Computed properties of LuRbTe2 (I4/mcm)

This crystal was derived from ScTlTe2 (I4/mcm; itself made from TlInTe2 by substitution) by replacing Sc by Lu, then replacing Tl by Rb.

How was it computed?
Our DFT code relaxed the cell in PBEsol, with our DFT code's soft PAW datasets, plane waves to 420 eV, Gaussian smearing of 0.1 eV. That geometry also served for the hybrid HSE06@PBE (GPAW) and mBJ (VASP). A copy was also relaxed with the machine-learned potential SevenNet-0.

Computing times, on virtual CPUs of a shared Intel Xeon (Granite Rapids) server
Method | k-points | One run
PBEsol (our DFT code) | 7×7×7 | 2.2 min on 2 CPUs
mBJ (VASP) | 7×7×7 | not given
HSE06@PBE (GPAW) | 4×4×4 | not given
SevenNet-0 | n/a | under 1 s on 1 CPU
One run is the wall time to compute the 8-atom cell from scratch, at fixed geometry with those k-points, plus any analysis of its bands, orbitals and charges, which differs between methods.

Spin-orbit coupling is left out of the properties listed below, though the crystal holds Te.

Where are the atoms?
The crystal is tetragonal (I4/mcm). Its primitive cell in POSCAR format:
LuRbTe2
1.0
-4.396 4.396 3.8229
4.396 -4.396 3.8229
4.396 4.396 -3.8229
Lu Te Rb
2 4 2
Direct
0.75 0.25 0.5
0.25 0.75 0.5
0.1753 0.6753 0.8507
0.8247 0.3247 0.1493
0.6753 0.8247 0.5
0.3247 0.1753 0.5
0.75 0.75 0
0.25 0.25 0

What does the calculation predict?
Property | Method and value
Band gap (eV) | PBEsol gives 1.64, HSE06@PBE gives 2.57, mBJ gives 2.39
Formation energy (eV/atom) | PBEsol gives −1.111, SevenNet-0 gives −1.193
Volume per atom (Å³) | PBEsol gives 36.94, SevenNet-0 gives 41.01
Bulk modulus (GPa) | SevenNet-0 gives 12
Harmonic-mean electron mass (m_e) | PBEsol gives 0.844, mBJ gives 0.907
Harmonic-mean hole mass (m_e) | PBEsol gives 0.92, mBJ gives 1.14

In PBEsol the gap is direct; the valence edge is mainly Te p; the conduction edge is mainly Lu d.

What is known of its stability?
At 0 K, SevenNet-0 finds no imaginary vibration in a supercell of 64 atoms.